Relaxed structures: K2PdC2

In K2PdC2, every K atom was replaced by Rb or Cs. Each began in the structure of K2PdC2, and the atoms and the lattice relaxed within its symmetry.

K2PdC2 (P-3m1), relaxed in PBEsol (Quantum ESPRESSO):
{"group": "P-3m1", "cell": {"a": 5.062, "c": 5.233}, "sites": [["C", "2c", 0, 0, 0.3785], ["K", "2d", "1/3", "2/3", 0.2799], ["Pd", "1a", 0, 0, 0]]}

K2PdC2 (P-3m1), relaxed in LDA (SIESTA):
{"group": "P-3m1", "cell": {"a": 4.96, "c": 5.241}, "sites": [["C", "2c", 0, 0, 0.3769], ["K", "2d", "1/3", "2/3", 0.2771], ["Pd", "1a", 0, 0, 0]]}

Rb2PdC2 (P-3m1), relaxed in LDA (SIESTA):
{"group": "P-3m1", "cell": {"a": 5.204, "c": 5.246}, "sites": [["C", "2c", 0, 0, 0.377], ["Pd", "1a", 0, 0, 0], ["Rb", "2d", "1/3", "2/3", 0.2758]]}

Cs2PdC2 (P-3m1), relaxed in PBEsol (Quantum ESPRESSO):
{"group": "P-3m1", "cell": {"a": 5.563, "c": 5.253}, "sites": [["C", "2c", 0, 0, 0.3789], ["Cs", "2d", "1/3", "2/3", 0.2717], ["Pd", "1a", 0, 0, 0]]}

Cs2PdC2 (P-3m1), relaxed in LDA (SIESTA):
{"group": "P-3m1", "cell": {"a": 5.437, "c": 5.255}, "sites": [["C", "2c", 0, 0, 0.3772], ["Cs", "2d", "1/3", "2/3", 0.2699], ["Pd", "1a", 0, 0, 0]]}

Rb2PdC2 (P-3m1), held on the lattice of K2PdC2, relaxed in PBEsol (Quantum ESPRESSO):
{"group": "P-3m1", "cell": {"a": 5.063, "c": 5.233}, "sites": [["C", "2c", 0, 0, 0.3789], ["Pd", "1a", 0, 0, 0], ["Rb", "2d", "1/3", "2/3", 0.2802]]}

Rb2PdC2 (P-3m1), held on the lattice of K2PdC2, relaxed in r2SCAN (VASP):
{"group": "P-3m1", "cell": {"a": 5.117, "c": 5.257}, "sites": [["C", "2c", 0, 0, 0.3802], ["Pd", "1a", 0, 0, 0], ["Rb", "2d", "1/3", "2/3", 0.2844]]}

Rb2PdC2 (P-3m1), held on the lattice of K2PdC2, relaxed in LDA (SIESTA):
{"group": "P-3m1", "cell": {"a": 4.96, "c": 5.241}, "sites": [["C", "2c", 0, 0, 0.3774], ["Pd", "1a", 0, 0, 0], ["Rb", "2d", "1/3", "2/3", 0.2789]]}
